Relaxed structures: ScInSi2O7

Shear strain was applied to ScInSi2O7 between [010] and [001]. The strain is the decrease of the right angle between them, in hundredths of a radian. Indices refer to the conventional cell of the ordered crystal (C2). Only the atoms relaxed in the strained cells.

ScInSi2O7 (C2), +0.75% shear strain between [010] and [001], relaxed in PBEsol (VASP):
11
Lattice="-4.2917 -0.7386 3.2065 4.2863 -0.7065 3.2065 0.0177 4.7188 -0.0033" pbc="T T T"
Si 0 1.605 1.432
O -1.366 0.691 1.467
O 1.337 0.654 1.556
O 0.027 2.824 2.527
In -1.667 -0.721 3.207
O -4.214 1.617 3.204
Sc 1.637 3.995 3.203
O 0.02 0.453 3.88
O -1.355 2.579 4.939
O 1.348 2.624 4.86
Si 0.011 1.668 4.978

ScInSi2O7 (C2), +1.5% shear strain between [010] and [001], relaxed in PBEsol (VASP):
11
Lattice="-4.2944 -0.7547 3.2065 4.2836 -0.6904 3.2065 0.0354 4.7188 -0.0033" pbc="T T T"
Si 0 1.605 1.433
O -1.366 0.689 1.465
O 1.338 0.655 1.558
O 0.036 2.825 2.525
In -1.67 -0.719 3.208
O -4.208 1.598 3.203
Sc 1.652 3.994 3.203
O 0.023 0.454 3.878
O -1.343 2.577 4.938
O 1.36 2.626 4.862
Si 0.023 1.668 4.979

ScInSi2O7 (C2), +2.25% shear strain between [010] and [001], relaxed in PBEsol (VASP):
11
Lattice="-4.2971 -0.7707 3.2066 4.2809 -0.6744 3.2065 0.0532 4.7188 -0.0033" pbc="T T T"
Si 0 1.605 1.433
O -1.366 0.687 1.464
O 1.339 0.657 1.561
O 0.045 2.827 2.524
In -1.673 -0.717 3.209
O -4.201 1.579 3.202
Sc 1.667 3.993 3.204
O 0.026 0.456 3.877
O -1.33 2.575 4.936
O 1.371 2.628 4.865
Si 0.035 1.668 4.979
